Magnetic moments of Y2NiO4 (Cmce)

The starting structure is that of Nd2CuO4 (Cmce), with Cu replaced by Ni, and Nd replaced by Y.

VASP relaxed the atoms and the lattice in PBE+U, with PBE PAW potentials (O, Ni_pv, Y_sv), a 520 eV cutoff, Gaussian smearing of 0.05 eV, U = 6.2 eV on Ni d and 4×4×2 k-points along the computed cell's own vectors. r2SCAN was run once at that geometry, with no U, from the same starting spins. The spins are collinear and spin–orbit coupling is left out, so no moment has an orbital part. An atom's moment is the part within a sphere round it, so the atoms' moments needn't add up to the cell's. In a test, such moments on V to Ni lay typically 0.2 to 0.4 μB from measured ordered moments. In a test, a search of spin orders like the one below ended with antiparallel spins for three in four known antiferromagnets, and with parallel ones for seven in eight ferromagnets.

Computing times, on virtual CPUs of a shared Intel Xeon server
Method | k-points | Work | Runs | Total CPU time
PBE+U (VASP) | 4×4×2 | 1 cell of 28 atoms, relaxed | 9 | 6.8 h
r2SCAN (VASP) | 4×4×2 | 1 cell of 28 atoms, fixed geometry | 1 | 67 min
A total includes any relaxation, mostly from another method's geometry, and further runs for band edges, spin states, other properties or references, whose cells and meshes can differ.

A machine-learned potential finds that the relaxed structure, once disturbed, distorts and gains about 81 meV per atom or more. The PBE+U formation energy is against the pure elements, each relaxed by the same method but with no U on Ni. It includes the fitted corrections of Wang et al. (2021) that the Materials Project uses: −0.687 eV for each O and −2.541 eV for each Ni. In a test on known compounds, such values lay typically 0.05 eV per atom from measured enthalpies, and over 0.18 in one case of ten. It doesn't show whether the crystal is stable against other compounds.

The crystal is orthorhombic (Cmce). Its 28-atom cell in POSCAR format:
Y2NiO4
1.0
5.3324 0 0
0 0 5.6215
0 -11.5999 0
O Ni Y
16 4 8
Direct
0.25 0.25 0.0341
0.25 0.75 0.9659
0.75 0.75 0.9659
0.75 0.25 0.0341
0.5 0.9026 0.6832
0.5 0.0974 0.3168
0.5 0.5974 0.1832
0.5 0.4026 0.8168
0.75 0.25 0.5341
0.75 0.75 0.4659
0.25 0.75 0.4659
0.25 0.25 0.5341
0 0.9026 0.1832
0 0.0974 0.8168
0 0.5974 0.6832
0 0.4026 0.3168
0 0 0
0.5 0.5 0
0.5 0 0.5
0 0.5 0.5
0.5 0.0146 0.8602
0.5 0.9854 0.1398
0.5 0.5146 0.6398
0.5 0.4854 0.3602
0 0.0146 0.3602
0 0.9854 0.6398
0 0.5146 0.1398
0 0.4854 0.8602

Spin moments in μB, in the same order of atoms:
PBE+U: 0.00 0.00 0.00 0.00 −0.03 −0.03 −0.03 −0.03 0.00 0.00 0.00 0.00 0.03 0.03 0.03 0.03 1.72 −1.72 −1.72 1.72 −0.01 −0.01 −0.01 −0.01 0.01 0.01 0.01 0.01
r2SCAN: 0.00 0.00 0.00 0.00 −0.05 −0.05 −0.05 −0.05 0.00 0.00 0.00 0.00 0.05 0.05 0.05 0.05 1.57 −1.57 −1.57 1.57 −0.01 −0.01 −0.01 −0.01 0.01 0.01 0.01 0.01

Net spin moment of the 28-atom cell: PBE+U gives 0.00 μB, r2SCAN gives 0.00 μB
Formation energy: PBE+U gives −3.084 eV/atom
Volume: PBE+U gives 12.42 Å³ per atom

In PBE+U the state given has antiparallel spins that cancel, and a gap at the computed k-points. Its spins started with sizes of 3 μB on Ni. The cell was doubled to hold this order. The crystal was first relaxed from a start with parallel spins, and two other patterns of signs were then tried at that geometry. The lower lay 62 meV per atom of Ni below the first state, so it was relaxed in its turn and is the one given. The first had parallel spins, with a net moment of 8.00 μB for this cell. An order that wasn't tried may lie lower. The relaxation kept the symmetry of the atoms and their starting spins. Any distortions of under 0.02 Å were then averaged out.